Relaxed structures: CoNiB

Biaxial strain was applied to CoNiB in the (001) plane. Positive strain is tensile. Indices refer to the conventional cell of the ordered crystal (Ima2). On the tetragonal axes of the simpler crystal in which Co and Ni aren't told apart, (001) is of the type {100}. The atoms and the rest of the lattice relaxed, so that the only stress is the imposed one.

CoNiB (Ima2), spin-polarized, relaxed in PBE (VASP):
{"group": "Ima2", "cell": {"a": 4.209, "b": 4.974, "c": 4.978}, "sites": [["B", "4a", 0, 0, 0.247], ["Co", "4b", 0.25, 0.1697, 0.9189], ["Ni", "4b", 0.25, 0.6662, 0.0841]]}

CoNiB (Ima2), -0.5% biaxial strain in the (001) plane, spin-polarized, relaxed in PBE (VASP):
{"group": "Ima2", "cell": {"a": 4.188, "b": 4.949, "c": 5.002}, "sites": [["B", "4a", 0, 0, 0.247], ["Co", "4b", 0.25, 0.1688, 0.9189], ["Ni", "4b", 0.25, 0.6656, 0.084]]}

CoNiB (Ima2), -1% biaxial strain in the (001) plane, spin-polarized, relaxed in PBE (VASP):
{"group": "Ima2", "cell": {"a": 4.167, "b": 4.924, "c": 5.027}, "sites": [["B", "4a", 0, 0, 0.247], ["Co", "4b", 0.25, 0.1679, 0.919], ["Ni", "4b", 0.25, 0.6649, 0.084]]}

CoNiB (Ima2), -1.5% biaxial strain in the (001) plane, spin-polarized, relaxed in PBE (VASP):
{"group": "Ima2", "cell": {"a": 4.146, "b": 4.899, "c": 5.054}, "sites": [["B", "4a", 0, 0, 0.247], ["Co", "4b", 0.25, 0.167, 0.919], ["Ni", "4b", 0.25, 0.6642, 0.0839]]}

CoNiB (Ima2), -1.5% biaxial strain in the (001) plane, other dimensions held, spin-polarized, relaxed in PBE (VASP):
{"group": "Ima2", "cell": {"a": 4.146, "b": 4.899, "c": 4.978}, "sites": [["B", "4a", 0, 0, 0.2471], ["Co", "4b", 0.25, 0.1679, 0.9186], ["Ni", "4b", 0.25, 0.6649, 0.0843]]}
